Relaxed structures from a DFT study of Y on In's site in ZnInGaO4 (R3m); ordered model, neutral

They can include metastable forms, forms that only their symmetry keeps from distorting, and reference structures, such as a clean host or a free molecule. Many lattices were held, and may come from another functional.

A supercell with the defect (9 Ga, 8 In, 36 O, 1 Y and 9 Zn atoms), relaxed in r2SCAN:
63
Lattice="-4.9757 -8.6182 0 -9.9514 0 0 3.3171 -3.8303 -8.603" pbc="T T T"
Zn -8.29 -12.443 -8.598
Zn -9.946 -9.576 -8.598
Zn -8.291 -6.699 -8.596
Zn 0.004 -3.831 -8.596
O -4.977 -10.53 -8.056
O -6.633 -7.663 -8.056
O -3.31 -7.656 -8.062
O -0.006 -7.656 -8.052
O -1.657 -4.796 -8.052
O -1.659 -10.561 -8.031
O -8.287 -10.53 -8.047
O -5 -4.774 -8.031
O 1.686 -4.772 -8.025
Ga -11.611 -10.511 -6.079
Ga -8.289 -10.533 -6.077
Ga -4.979 -10.533 -6.083
O -9.942 -9.573 -6.119
O -6.633 -9.577 -6.087
O -3.328 -9.573 -6.117
Ga -9.953 -7.663 -6.073
Ga -6.634 -7.666 -6.083
Ga -3.317 -7.662 -6.083
O -8.293 -6.718 -6.119
O -4.977 -6.717 -6.117
O -1.66 -6.706 -6.081
Ga -8.315 -4.802 -6.073
Ga -4.955 -4.802 -6.079
Ga -1.66 -4.791 -6.074
O -3.308 -3.827 -6.12
O -0.011 -3.826 -6.119
O -6.636 -3.833 -5.902
O -11.606 -10.409 -4.144
O -9.948 -7.666 -4.117
O -6.638 -7.654 -4.127
O -3.319 -7.663 -4.124
O -8.403 -4.852 -4.138
O -4.865 -4.848 -4.144
O -1.66 -4.785 -4.118
O -3.322 -1.92 -4.126
O 0.005 -1.923 -4.127
Y -6.634 -3.831 -3.193
In -6.635 -9.577 -3.072
In -11.611 -6.706 -3.052
In -13.275 -9.56 -3.037
In -9.939 -9.557 -3.022
In -8.302 -6.723 -3.021
In -4.964 -6.719 -3.038
In -9.973 -3.83 -3.022
In -3.293 -3.832 -3.023
O -11.612 -8.61 -1.966
O -8.274 -8.628 -1.97
O -4.983 -8.624 -1.993
O -9.96 -5.752 -1.975
O -6.629 -5.777 -1.986
O -3.31 -5.754 -1.966
O -8.316 -2.855 -1.986
O -4.947 -2.858 -1.997
O -1.656 -2.854 -1.97
Zn -4.976 -8.618 -0.038
Zn -9.952 -5.746 -0.01
Zn -6.633 -5.748 -0.017
Zn -8.295 -2.869 -0.018
Zn -4.97 -2.87 -0.031

A supercell with the defect (25 Ga, 24 In, 100 O, 1 Y and 25 Zn atoms), relaxed in r2SCAN:
175
Lattice="-8.2929 -4.7879 8.603 0 9.5758 8.603 -8.2929 4.7879 -8.603" pbc="T T T"
Ga -9.975 3.817 -6.069
Ga -6.611 3.817 -6.069
Ga -8.293 6.73 -6.069
O -8.293 4.788 -5.888
O -10.067 3.764 -4.135
O -6.519 3.764 -4.135
O -8.293 6.836 -4.135
Y -8.293 4.788 -3.191
In -13.275 1.912 -3.038
In -9.968 1.886 -3.027
In -6.618 1.886 -3.027
In -3.311 1.912 -3.038
In -11.644 4.788 -3.027
In -4.943 4.788 -3.027
In -9.969 7.689 -3.027
In -6.618 7.689 -3.027
In -8.293 10.54 -3.038
O -8.293 2.834 -1.995
O -11.624 2.865 -1.971
O -4.962 2.865 -1.971
O -9.985 5.764 -1.995
O -6.601 5.764 -1.995
O -8.293 8.634 -1.971
Zn -13.27 -0.001 0.001
Zn -3.316 -0.001 0
Zn -11.612 2.872 -0.002
Zn -8.293 2.866 -0.028
Zn -4.974 2.872 -0.002
Zn -1.657 2.872 0.001
Zn -9.957 5.748 -0.028
Zn -6.629 5.748 -0.027
Zn -8.293 8.62 -0.002
Zn -6.634 11.493 0.001
O -8.293 4.788 0.537
O -13.27 1.914 0.554
O -9.951 1.911 0.551
O -6.635 1.911 0.551
O -3.316 1.914 0.554
O -11.613 4.79 0.551
O -4.973 4.79 0.551
O -9.955 7.662 0.551
O -6.631 7.662 0.551
O -8.293 10.535 0.554
Ga -11.604 -0.959 2.531
Ga -8.293 -0.96 2.525
Ga -4.982 -0.959 2.531
O -13.254 0.007 2.495
O -9.948 -0.001 2.505
O -6.638 -0.001 2.505
O -3.332 0.007 2.495
Ga -13.262 1.919 2.528
Ga -9.949 1.915 2.522
Ga -6.638 1.915 2.522
Ga -3.324 1.919 2.528
O -14.914 2.882 2.495
O -11.605 2.876 2.506
O -8.293 2.875 2.503
O -4.982 2.876 2.506
O -1.672 2.882 2.495
Ga -14.926 4.793 2.531
Ga -11.609 4.791 2.522
Ga -8.293 4.788 2.512
Ga -4.977 4.791 2.522
Ga -1.66 4.794 2.531
O -13.268 5.749 2.505
O -9.95 5.744 2.503
O -6.636 5.744 2.503
O -3.319 5.749 2.505
Ga -13.271 7.662 2.525
Ga -9.953 7.658 2.522
Ga -6.633 7.658 2.522
Ga -3.315 7.662 2.525
O -11.612 8.615 2.505
O -8.293 8.611 2.506
O -4.974 8.615 2.505
Ga -11.614 10.529 2.531
Ga -8.293 10.525 2.528
Ga -4.972 10.529 2.531
O -9.953 11.475 2.495
O -6.633 11.475 2.495
O -11.591 -0.96 4.487
O -8.293 -0.958 4.481
O -4.995 -0.96 4.487
O -13.266 1.917 4.481
O -9.949 1.914 4.476
O -6.637 1.914 4.476
O -3.321 1.917 4.481
O -14.92 4.805 4.487
O -11.61 4.791 4.476
O -8.293 4.788 4.471
O -4.976 4.791 4.476
O -1.666 4.805 4.487
O -13.269 7.66 4.481
O -9.954 7.659 4.476
O -6.632 7.659 4.476
O -3.317 7.66 4.481
O -11.622 10.518 4.487
O -8.293 10.53 4.481
O -4.964 10.518 4.487
In -11.604 2.876 5.549
In -8.293 2.875 5.547
In -4.982 2.876 5.549
In -9.95 5.744 5.547
In -6.637 5.744 5.547
In -8.293 8.611 5.549
In -8.293 -2.871 5.551
In -9.943 0 5.56
In -6.644 0 5.56
In -13.264 5.753 5.56
In -3.322 5.753 5.56
In -14.926 8.617 5.551
In -11.615 8.61 5.56
In -4.971 8.61 5.56
In -1.66 8.617 5.551
O -9.942 -1.918 6.629
O -6.644 -1.918 6.629
O -11.59 0.966 6.624
O -8.293 0.964 6.618
O -4.996 0.966 6.624
O -13.251 3.844 6.624
O -9.948 3.832 6.613
O -6.639 3.832 6.613
O -3.335 3.844 6.624
O -14.925 6.712 6.629
O -11.604 6.7 6.618
O -8.293 6.698 6.613
O -4.982 6.7 6.618
O -1.661 6.712 6.629
O -13.276 9.569 6.629
O -9.955 9.554 6.624
O -6.632 9.554 6.624
O -3.311 9.569 6.629
Zn -6.636 -1.916 8.604
Zn -11.605 0.96 8.598
Zn -8.293 0.962 8.592
Zn -4.982 0.96 8.598
Zn -13.264 3.834 8.598
Zn -9.949 3.832 8.586
Zn -6.637 3.832 8.586
Zn -3.322 3.834 8.598
Zn -11.606 6.701 8.591
Zn -8.293 6.7 8.586
Zn -4.98 6.701 8.591
Zn -1.659 6.705 8.603
Zn -9.953 9.57 8.598
Zn -6.634 9.57 8.598
O -8.293 -2.902 9.185
O -9.945 0.002 9.158
O -6.641 0.002 9.158
O -11.604 2.876 9.157
O -8.293 2.876 9.16
O -4.982 2.876 9.157
O -13.264 5.75 9.158
O -9.949 5.744 9.16
O -6.637 5.744 9.16
O -3.322 5.75 9.158
O -14.953 8.633 9.185
O -11.612 8.612 9.158
O -8.293 8.611 9.157
O -4.975 8.612 9.158
O -1.633 8.633 9.185
O -8.293 0.959 11.119
Ga -8.293 2.873 11.131
O -9.95 3.831 11.121
O -6.636 3.831 11.121
Ga -9.951 5.745 11.131
Ga -6.635 5.745 11.131
O -11.609 6.702 11.119
O -8.293 6.701 11.121
O -4.977 6.702 11.119
O -8.293 2.872 13.087
O -9.952 5.745 13.087
O -6.634 5.745 13.087
O -8.293 4.788 15.214
Zn -8.293 4.788 17.167

A supercell with the defect (9 Ga, 8 In, 36 O, 1 Y and 9 Zn atoms), relaxed in HSE06:
63
Lattice="-4.9688 -8.6062 0 -9.9376 0 0 3.3125 -3.825 -8.6122" pbc="T T T"
O -4.972 -10.517 -8.055
O -6.626 -7.652 -8.055
O -3.308 -7.646 -8.065
O -0.005 -7.645 -8.052
O -1.656 -4.787 -8.052
O -8.278 -10.516 -8.047
O -1.657 -10.543 -8.03
O -4.991 -4.768 -8.03
O 1.678 -4.767 -8.026
Ga -11.596 -10.496 -6.08
Ga -8.279 -10.518 -6.08
Ga -4.974 -10.518 -6.084
O -9.93 -9.559 -6.114
O -6.626 -9.563 -6.089
O -3.326 -9.558 -6.114
Ga -9.94 -7.652 -6.076
Ga -6.627 -7.655 -6.084
Ga -3.314 -7.651 -6.086
O -8.283 -6.707 -6.113
O -4.971 -6.708 -6.114
O -1.659 -6.696 -6.084
Ga -8.304 -4.794 -6.074
Ga -4.95 -4.795 -6.08
Ga -1.659 -4.784 -6.076
O -3.305 -3.821 -6.115
O -0.012 -3.821 -6.114
O -6.628 -3.827 -5.918
O -11.592 -10.403 -4.144
O -9.937 -7.654 -4.119
O -3.315 -7.652 -4.125
O -6.629 -7.646 -4.128
O -8.385 -4.841 -4.139
O -4.867 -4.838 -4.144
O -1.659 -4.78 -4.119
O -3.317 -1.915 -4.127
O 0.002 -1.918 -4.128
Y -6.626 -3.826 -3.185
In -6.626 -9.563 -3.076
In -11.597 -6.696 -3.057
In -13.258 -9.546 -3.047
In -9.927 -9.544 -3.035
In -8.292 -6.713 -3.034
In -4.958 -6.709 -3.047
In -9.96 -3.825 -3.034
In -3.29 -3.826 -3.035
O -11.596 -8.599 -1.981
O -8.267 -8.614 -1.986
O -4.976 -8.61 -2.003
O -6.621 -5.772 -1.997
O -9.946 -5.743 -1.989
O -3.307 -5.744 -1.981
O -4.938 -2.852 -2.007
O -1.655 -2.852 -1.985
O -8.31 -2.849 -1.997
Zn -11.593 -8.601 -0.002
Zn -4.97 -8.606 -0.038
Zn -13.246 -5.737 -0.002
Zn -9.94 -5.737 -0.015
Zn -6.625 -5.742 -0.02
Zn -8.286 -2.865 -0.021
Zn -4.964 -2.865 -0.033
Zn -1.656 -2.865 -0.001
Zn -3.31 0 -0.001

A supercell with the defect (9 Ga, 8 In, 36 O, 1 Y and 9 Zn atoms), relaxed in PBEsol:
63
Lattice="-4.9748 -8.6167 0 -9.9497 0 0 3.3166 -3.8296 -8.5971" pbc="T T T"
Zn -8.29 -12.441 -8.59
Zn -9.946 -9.574 -8.59
Zn -8.291 -6.697 -8.588
Zn 0.003 -3.829 -8.588
O -4.977 -10.527 -8.054
O -6.631 -7.661 -8.053
O -3.31 -7.654 -8.057
O -1.661 -10.56 -8.027
O -8.286 -10.527 -8.043
O -0.009 -7.652 -8.049
O -5.003 -4.773 -8.027
O -1.658 -4.797 -8.05
O 1.686 -4.77 -8.019
Ga -11.61 -10.507 -6.074
Ga -8.289 -10.531 -6.072
Ga -4.979 -10.53 -6.078
O -9.942 -9.571 -6.119
O -6.633 -9.575 -6.08
O -3.33 -9.571 -6.113
Ga -9.953 -7.661 -6.068
Ga -6.633 -7.664 -6.078
Ga -3.318 -7.661 -6.078
O -8.293 -6.717 -6.118
O -4.978 -6.717 -6.113
O -1.661 -6.705 -6.073
Ga -8.315 -4.801 -6.067
Ga -4.954 -4.802 -6.074
Ga -1.661 -4.791 -6.068
O -3.308 -3.826 -6.12
O -0.014 -3.825 -6.119
O -6.636 -3.832 -5.877
O -11.604 -10.407 -4.14
O -9.946 -7.665 -4.111
O -6.639 -7.651 -4.12
O -3.321 -7.662 -4.118
O -8.404 -4.851 -4.134
O -4.865 -4.846 -4.14
O -1.662 -4.782 -4.111
O -3.325 -1.92 -4.119
O 0.004 -1.924 -4.121
Y -6.634 -3.831 -3.211
In -6.635 -9.575 -3.07
In -13.274 -9.56 -3.032
In -9.939 -9.557 -3.015
In -11.611 -6.704 -3.05
In -8.301 -6.721 -3.015
In -4.966 -6.716 -3.032
In -9.971 -3.829 -3.015
In -3.295 -3.83 -3.016
O -11.612 -8.61 -1.962
O -8.273 -8.626 -1.965
O -4.984 -8.622 -1.99
O -9.959 -5.75 -1.973
O -6.629 -5.762 -1.988
O -3.312 -5.752 -1.962
O -8.305 -2.861 -1.988
O -4.959 -2.864 -1.999
O -1.658 -2.852 -1.965
Zn -4.976 -8.616 -0.039
Zn -9.951 -5.744 -0.01
Zn -6.633 -5.744 -0.022
Zn -8.293 -2.87 -0.022
Zn -4.973 -2.87 -0.036
